LaYH6O6 (P-6)

This crystal was derived from LaH3O3 (P21/m) by replacing 50% of the La by Y in an ordered pattern.

Structure relaxed by LDA in the program VASP. Also run on that structure: the hybrid HSE06@PBE (GPAW) and r2SCAN (VASP). Relaxed separately: the machine-learned potential MACE-MPA-0.

Computing times, on virtual CPUs of a shared server
Method | k-points | One run
LDA (VASP) | 5×5×7 | not given
r2SCAN (VASP) | 5×5×7 | not given
HSE06@PBE (GPAW) | 3×3×4 | 12 min on 2 CPUs
MACE-MPA-0 | n/a | under 1 s on 1 CPU
One run is the wall time to compute the 14-atom cell from scratch, at fixed geometry with those k-points, plus any analysis of its bands, orbitals and charges, which differs between methods.

The crystal is hexagonal (P-6). Its primitive cell in extended XYZ format, in Å:
14
Lattice="6.2706 0 -0.0014 -3.134 0 5.4312 0 -3.5902 0" pbc="T T T"
H 2.812 -0.898 3.395
H 1.535 -0.898 1.298
H 0.358 -0.898 3.452
H 0.16 -2.693 1.999
H 1.653 -2.693 4.293
H 2.893 -2.693 1.853
O 2.95 -0.898 4.367
O 2.309 -0.898 0.692
O -0.553 -0.898 3.085
O 0.018 -2.693 1.028
O 0.882 -2.693 4.901
O 3.804 -2.693 2.216
Y 4.703 -0.898 0.904
La -1.567 -2.693 4.526

Band gap (eV): LDA gives 3.73, HSE06@PBE gives 5.81, r2SCAN gives 4.59
Formation energy (eV/atom): LDA gives −2.264, MACE-MPA-0 gives −2.099
Volume per atom (Å³): LDA gives 8.73, MACE-MPA-0 gives 9.66
Bulk modulus (GPa): MACE-MPA-0 gives 68
Harmonic-mean electron mass (m_e): LDA gives 0.551
Harmonic-mean hole mass (m_e): LDA gives 0.95

In LDA the gap is direct; the valence edge is mainly O p; the conduction edge is mainly O p and O s.

At 0 K, MACE-MPA-0 finds no imaginary vibration in a supercell of 28 atoms. Its LDA energy of mixing from LaH3O3 and YH3O3 in the P63/m structure is +11 meV/atom.